Relaxed structures: MoGeSi

The amount of W in MoGeSi was varied, by putting it in place of one Mo atom in cells of 27 and 15 atoms. In each cell the atoms and the lattice relaxed.

W substituting for Mo in MoGeSi (I4mm), 11.1% W, relaxed in PBE (GPAW):
{"group": "I4mm", "cell": {"a": 9.835, "c": 8.084}, "sites": [["Ge", "2a", 0, 0, 0.6694], ["Ge", "8c", 0.167, 0.167, 0.1682], ["Ge", "8d", 0, 0.3334, 0.6684], ["Mo", "8c", 0.1668, 0.1668, 0.8371], ["Mo", "8d", 0, 0.3335, 0.337], ["Si", "2a", 0, 0, 0.9953], ["Si", "8c", 0.1666, 0.1666, 0.4945], ["Si", "8d", 0, 0.3335, 0.9944], ["W", "2a", 0, 0, 0.3371]]}

W substituting for Mo in MoGeSi (I4mm), 20% W, relaxed in PBE (GPAW):
{"group": "I4", "cell": {"a": 7.332, "c": 8.086}, "sites": [["Ge", "2a", 0, 0, 0.8641], ["Ge", "8c", 0.1005, 0.6993, 0.3652], ["Mo", "8c", 0.0995, 0.6999, 0.6963], ["Si", "2a", 0, 0, 0.5381], ["Si", "8c", 0.1004, 0.6999, 0.0389], ["W", "2a", 0, 0, 0.1962]]}
